Relaxed structures: GaAlO3

Films of GaAlO3 with (001) faces were cut to different thicknesses. Each has the bulk's composition, and bare surfaces. Indices refer to the conventional cell of the ordered crystal (C2/m). The in-plane lattice was held at the bulk's, and all atoms relaxed.

The (001) surface of GaAlO3 (C2/m), 5.5 Å film, relaxed in LDA (VASP):
10
Lattice="2.9391 0 0 -1.4696 5.956 0 0 0 17.2115" pbc="T T F"
O 0 2.589 6.601
O 0 5.511 6.847
Ga 1.47 4.37 7.043
Al 1.47 1.624 7.435
O 0 1.152 8.562
O 1.47 3.412 8.649
Al 0 2.94 9.776
Ga 0 0.194 10.168
O 0 5.009 10.365
O 1.47 1.975 10.611

The (001) surface of GaAlO3 (C2/m), 11.0 Å film, relaxed in LDA (VASP):
20
Lattice="2.9391 0 0 -1.4696 5.956 0 0 0 22.7216" pbc="T T F"
O 0 2.365 6.541
O 0 5.629 6.864
Ga 1.47 4.549 7.057
Al 1.47 1.703 7.417
O 1.47 3.385 8.437
O 0 1.318 8.819
Al 0 3.116 9.657
O 0 4.965 9.922
Ga 0 0.061 10.187
O 1.47 2.706 10.749
O 0 0.466 11.972
Ga 1.47 3.11 12.534
O 0 4.163 12.799
Al 1.47 0.055 13.065
O 1.47 1.854 13.903
O 1.47 5.742 14.284
Al 0 1.468 15.305
Ga 1.47 4.579 15.665
O 0 3.499 15.857
O 1.47 0.806 16.18

The (001) surface of GaAlO3 (C2/m), 16.5 Å film, relaxed in LDA (VASP):
30
Lattice="2.9391 0 0 -1.4696 5.956 0 0 0 28.2317" pbc="T T F"
O 0 2.331 6.536
O 0 5.641 6.866
Ga 1.47 4.574 7.071
Al 1.47 1.698 7.408
O 1.47 3.384 8.422
O 0 1.322 8.838
Al 0 3.117 9.642
O 0 4.968 9.904
Ga 0 0.06 10.206
O 1.47 2.725 10.742
O 0 0.441 11.995
Ga 1.47 3.189 12.502
O 0 4.227 12.781
Al 1.47 0.085 13.098
O 1.47 1.87 13.802
O 1.47 5.866 14.429
Al 0 1.694 15.134
O 0 3.509 15.451
Ga 1.47 4.546 15.73
O 1.47 1.338 16.236
O 1.47 5.01 17.49
Ga 1.47 1.719 18.026
O 0 2.768 18.327
Al 0 4.618 18.59
O 1.47 0.458 19.394
O 1.47 4.351 19.81
Al 0 0.081 20.824
Ga 1.47 3.161 21.16
O 0 2.094 21.366
O 0 5.404 21.695

The (001) surface of GaAlO3 (C2/m), 22.0 Å film, relaxed in LDA (VASP):
40
Lattice="2.9391 0 0 -1.4696 5.956 0 0 0 33.7418" pbc="T T F"
O 0 2.338 6.537
O 0 5.647 6.865
Ga 1.47 4.58 7.069
Al 1.47 1.704 7.408
O 1.47 3.391 8.421
O 0 1.327 8.838
Al 0 3.123 9.64
O 0 4.974 9.905
Ga 0 0.066 10.208
O 1.47 2.729 10.739
O 0 0.444 11.998
Ga 1.47 3.196 12.498
O 0 4.231 12.778
Al 1.47 0.087 13.1
O 1.47 1.875 13.796
O 1.47 5.871 14.436
Al 0 1.706 15.12
O 0 3.52 15.443
Ga 1.47 4.554 15.748
O 1.47 1.351 16.227
O 1.47 4.991 17.515
Ga 1.47 1.788 17.994
O 0 2.823 18.299
Al 0 4.637 18.621
O 1.47 0.472 19.305
O 1.47 4.468 19.945
Al 0 0.3 20.641
O 0 2.112 20.964
Ga 1.47 3.147 21.243
O 0 5.899 21.744
O 1.47 3.614 23.002
Ga 1.47 0.32 23.534
O 0 1.369 23.836
Al 0 3.22 24.102
O 0 5.016 24.904
O 1.47 2.952 25.321
Al 1.47 4.639 26.334
Ga 1.47 1.763 26.672
O 0 0.695 26.877
O 0 4.005 27.205
